Trigonal Ge3Te4 from first principles

This crystal was built from Sn3Te4 (R-3m) by replacing Sn by Pb, then replacing Pb by Ge.

How was it computed?
Structure relaxed by rev-vdW-DF2 in the program VASP.

Computing times, on virtual CPUs of a shared Intel Xeon server
Method | k-points | One run
rev-vdW-DF2 (VASP) | 11×11×11 | 1.8 min on 12 CPUs
One run is the wall time to compute the 7-atom cell from scratch, at fixed geometry with those k-points, plus any analysis of its bands, orbitals and charges, which differs between methods.

The density of states is a broadened average over interpolated bands, and can be 20% or more from the value at the Fermi level itself.

Where are the atoms?
The crystal is trigonal (R-3m). Its primitive cell in extended XYZ format, in Å:
7
Lattice="2.0143 3.4889 0 -2.0143 3.4889 0 0 -2.3259 13.7717" pbc="T T T"
Ge 0 0 0
Ge 0 0 9.992
Ge 0 4.652 3.779
Te 0 0 5.345
Te 0 4.652 8.427
Te 0 2.326 1.754
Te 0 2.326 12.018

What does the calculation predict?
Property | rev-vdW-DF2
Formation energy (eV/atom) | −0.061
Volume per atom (Å³) | 27.65
Density of states at E_F (states/eV per atom) | 0.55

It has no band gap in rev-vdW-DF2, and the states at the Fermi level are mainly Te p and Ge s.